CuGa2AsS2 (I-4m2)

The starting structure is a calculated one, made by putting other elements into a structure from the Materials Project or the Crystallography Open Database and relaxing it with the learned potential PET-OMat.

Method
We optimised the atoms and lattice with plane-wave r2SCAN in VASP, keeping the symmetry. We then ran the hybrid HSE06 (VASP) on the result. For comparison we relaxed it with PBEsol (VASP).

Computing times, on virtual CPUs of a shared Intel Xeon server
Method | k-points | One run
r2SCAN (VASP) | 7×7×7 | not given
r2SCAN (GPAW) | 7×7×7 | 4.7 min on 4 CPUs
PBEsol (VASP) | 7×7×7 | not given
MVS (VASP) | 7×7×7 | not given
SCAN (GPAW) | 7×7×7 | 7.2 min on 2 CPUs
r2SCANh (VASP) | 4×4×4 | not given
HSE06 (VASP) | 4×4×4 | not given
One run is the wall time to compute the 6-atom cell from scratch, at fixed geometry with those k-points, plus any analysis of its bands, orbitals and charges, which differs between methods.

The formation energy's elemental references include the S8 molecule.

Structure
The crystal is tetragonal, I-4m2 (No. 119), with a = 3.843 Å, c = 16.232 Å. Its sites are S 4f (1/2, 0, 0.0782); Cu 2a (0, 0, 0); Ga 4e (0, 0, 0.3393); As 2c (0, 1/2, 1/4). Ga has 2 As at 2.41 and 2 S at 2.34 Å; Cu has 4 S at 2.30 Å.

Stability
At 0 K, PBEsol finds no imaginary vibration at the zone centre.

Properties
Property | Method and value
Band gap (eV) | r2SCAN gives 0.40, HSE06 gives 1.20, PBEsol gives 0.05
Formation energy (eV/atom) | r2SCAN gives −0.594, PBEsol gives −0.477
Volume per atom (Å³) | r2SCAN gives 19.98, PBEsol gives 19.74
Bulk modulus (GPa) | PBEsol gives 79
Harmonic-mean electron mass (m_e) | r2SCAN gives 0.103
Harmonic-mean hole mass (m_e) | r2SCAN gives 0.25

In r2SCAN the gap is direct; the valence edge is mainly Cu d and S p; the conduction edge is mainly Ga s and S s. MVS in the program VASP disagrees on the harmonic-mean electron mass, giving 0.203 m_e.